Crystal record: Pb2SiGe2 (R3m)

This crystal was modelled from Sn2SiGe2 (R3m; itself made from Sn by substitution) by replacing Sn by Pb.

r2SCAN: meta-GGA DFT (VASP), gave the structure
HSE06: hybrid DFT (VASP), at the r2SCAN geometry
PBEsol: plane-wave DFT (VASP), relaxed for itself
PET-OMat-S: machine-learned potential, relaxed for itself

Computing times, on virtual CPUs of a shared Intel Xeon server
Method | k-points | One run
r2SCAN (VASP) | 9×9×9 | 3.7 min on 16 CPUs
PBEsol (VASP) | 9×9×9 | 3.2 min on 8 CPUs
TASK (VASP) | 9×9×9 | 7.1 min on 8 CPUs
HSE06 (VASP) | 8×8×8 | 5.4 h on 16 CPUs
PET-OMat-S | n/a | under 1 s on 1 CPU
One run is the wall time to compute the 10-atom cell from scratch, at fixed geometry with those k-points, plus any analysis of its bands, orbitals and charges, which differs between methods. HSE06 (VASP) takes its exact exchange from every second k-point along each axis.

The cell's proportions changed by 27% as it relaxed. A machine-learned potential finds that this structure, once disturbed, distorts and gains at least 24 meV per atom. HSE06 tends to make a metal's bands too wide and its moments too large, so a GGA is often nearer to measurement. The density of states is a broadened average over interpolated bands, and can be 20% or more from the value at the Fermi level itself.

data_Pb2SiGe2
_symmetry_space_group_name_H-M 'R3m'
_symmetry_Int_Tables_number 160
_cell_length_a 3.994
_cell_length_b 3.994
_cell_length_c 61.768
_cell_angle_alpha 90
_cell_angle_beta 90
_cell_angle_gamma 120
loop_
_atom_site_label
_atom_site_fract_x
_atom_site_fract_y
_atom_site_fract_z
Si1 0 0 0.7115
Si2 0 0 0.8414
Ge1 0 0 0.1087
Ge2 0 0 0.4554
Ge3 0 0 0.4955
Ge4 0 0 0.8799
Pb1 0 0 0.0645
Pb2 0 0 0.2371
Pb3 0 0 0.2887
Pb4 0 0 0.6673

Property | Method and value
Formation energy (eV/atom) | r2SCAN gives 0.267, PBEsol gives 0.285, PET-OMat-S gives 0.260
Volume per atom (Å³) | r2SCAN gives 28.45, PBEsol gives 27.80, PET-OMat-S gives 29.58
Bulk modulus (GPa) | PET-OMat-S gives 40
Density of states at E_F (states/eV per atom) | r2SCAN gives 0.27, HSE06 gives 0.21, PBEsol gives 0.29

It has no band gap in r2SCAN, and the states at the Fermi level are mainly Pb p and Ge p. It has none in HSE06 either.

At 0 K, PET-OMat-S finds it unstable, with imaginary vibration in a supercell of 40 atoms (down to 39i cm⁻¹). In r2SCAN it is unstable against its elements.